Relaxed structures: FeCoPtNi

Biaxial strain was applied to FeCoPtNi in the (001) plane. Positive strain is tensile. Indices refer to the conventional cell of the ordered crystal (Pmmm). On the tetragonal axes of the simpler crystal in which Fe and Co aren't told apart, (001) is of the type {001}. The atoms and the rest of the lattice relaxed, so that the only stress is the imposed one.

FeCoPtNi (Pmmm), -1% biaxial strain in the (001) plane, spin-polarized, relaxed in PBEsol (VASP):
{"group": "Pmmm", "cell": {"a": 3.547, "b": 3.572, "c": 3.722}, "sites": [["Co", "1f", 0.5, 0.5, 0], ["Fe", "1a", 0, 0, 0], ["Ni", "1d", 0.5, 0, 0.5], ["Pt", "1g", 0, 0.5, 0.5]]}

FeCoPtNi (Pmmm), -0.5% biaxial strain in the (001) plane, spin-polarized, relaxed in PBEsol (VASP):
{"group": "Pmmm", "cell": {"a": 3.565, "b": 3.59, "c": 3.703}, "sites": [["Co", "1f", 0.5, 0.5, 0], ["Fe", "1a", 0, 0, 0], ["Ni", "1d", 0.5, 0, 0.5], ["Pt", "1g", 0, 0.5, 0.5]]}

FeCoPtNi (Pmmm), +0.5% biaxial strain in the (001) plane, spin-polarized, relaxed in PBEsol (VASP):
{"group": "Pmmm", "cell": {"a": 3.601, "b": 3.626, "c": 3.666}, "sites": [["Co", "1f", 0.5, 0.5, 0], ["Fe", "1a", 0, 0, 0], ["Ni", "1d", 0.5, 0, 0.5], ["Pt", "1g", 0, 0.5, 0.5]]}

FeCoPtNi (Pmmm), +1% biaxial strain in the (001) plane, spin-polarized, relaxed in PBEsol (VASP):
{"group": "Pmmm", "cell": {"a": 3.619, "b": 3.644, "c": 3.647}, "sites": [["Co", "1f", 0.5, 0.5, 0], ["Fe", "1a", 0, 0, 0], ["Ni", "1d", 0.5, 0, 0.5], ["Pt", "1g", 0, 0.5, 0.5]]}

FeCoPtNi (Pmmm), +1% biaxial strain in the (001) plane, other dimensions held, spin-polarized, relaxed in PBEsol (VASP):
{"group": "Pmmm", "cell": {"a": 3.619, "b": 3.644, "c": 3.685}, "sites": [["Co", "1f", 0.5, 0.5, 0], ["Fe", "1a", 0, 0, 0], ["Ni", "1d", 0.5, 0, 0.5], ["Pt", "1g", 0, 0.5, 0.5]]}
